Relaxed structures: IrZnGa

One point defect at a time was put into IrZnGa: Zn vacancy; Ga vacancy. The perfect cell has 27 atoms. Its lattice was held, and the atoms relaxed.

A neutral Zn vacancy in IrZnGa (P-62m), 27-atom cell, relaxed in r2SCAN:
{"group": "Amm2", "cell": {"a": 8.975, "b": 12.313, "c": 7.109}, "sites": [["Ga", "2b", 0.5, 0, 0.7116], ["Ga", "4c", 0.161, 0, 0.6948], ["Ga", "4e", 0.5, 0.1421, 0.1429], ["Ga", "8f", 0.1602, 0.1389, 0.1545], ["Ir", "2a", 0, 0, 0.9866], ["Ir", "4c", 0.3291, 0, 0.998], ["Ir", "4e", 0.5, 0.1665, 0.4992], ["Ir", "8f", 0.1669, 0.1723, 0.5037], ["Zn", "4c", 0.327, 0, 0.3868], ["Zn", "4d", 0, 0.1943, 0.8066], ["Zn", "8f", 0.3336, 0.1929, 0.8071]]}

A neutral Zn vacancy in IrZnGa (P-62m), 27-atom cell, relaxed in PBEsol:
{"group": "Amm2", "cell": {"a": 8.881, "b": 12.3, "c": 7.101}, "sites": [["Ga", "2b", 0.5, 0, 0.7107], ["Ga", "4c", 0.1614, 0, 0.6939], ["Ga", "4e", 0.5, 0.1427, 0.1427], ["Ga", "8f", 0.1604, 0.1392, 0.155], ["Ir", "2a", 0, 0, 0.9863], ["Ir", "4c", 0.3291, 0, 0.9975], ["Ir", "4e", 0.5, 0.1662, 0.4989], ["Ir", "8f", 0.1664, 0.1724, 0.5039], ["Zn", "4c", 0.3272, 0, 0.3854], ["Zn", "4d", 0, 0.1933, 0.8077], ["Zn", "8f", 0.3334, 0.1923, 0.8077]]}

A neutral Ga vacancy in IrZnGa (P-62m), 27-atom cell, relaxed in r2SCAN:
{"group": "Amm2", "cell": {"a": 8.975, "b": 12.313, "c": 7.109}, "sites": [["Ga", "4c", 0.1743, 0, 0.7155], ["Ga", "4e", 0.5, 0.1448, 0.1375], ["Ga", "8f", 0.1694, 0.1421, 0.1451], ["Ir", "2a", 0, 0, 0.9986], ["Ir", "4c", 0.3379, 0, 0.002], ["Ir", "4e", 0.5, 0.1718, 0.486], ["Ir", "8f", 0.1695, 0.1661, 0.5014], ["Zn", "2a", 0, 0, 0.3913], ["Zn", "4c", 0.3448, 0, 0.4085], ["Zn", "4d", 0, 0.1947, 0.8067], ["Zn", "8f", 0.3398, 0.1876, 0.8001]]}

A neutral Ga vacancy in IrZnGa (P-62m), 27-atom cell, relaxed in PBEsol:
{"group": "Amm2", "cell": {"a": 8.881, "b": 12.3, "c": 7.101}, "sites": [["Ga", "4c", 0.3243, 0, 0.7134], ["Ga", "4d", 0, 0.1463, 0.1414], ["Ga", "8f", 0.3304, 0.1417, 0.1447], ["Ir", "2b", 0.5, 0, 0.9966], ["Ir", "4c", 0.159, 0, 0.9999], ["Ir", "4d", 0, 0.1703, 0.4902], ["Ir", "8f", 0.3305, 0.1666, 0.5011], ["Zn", "2b", 0.5, 0, 0.3895], ["Zn", "4c", 0.1569, 0, 0.4021], ["Zn", "4e", 0.5, 0.194, 0.8066], ["Zn", "8f", 0.1609, 0.1878, 0.8031]]}
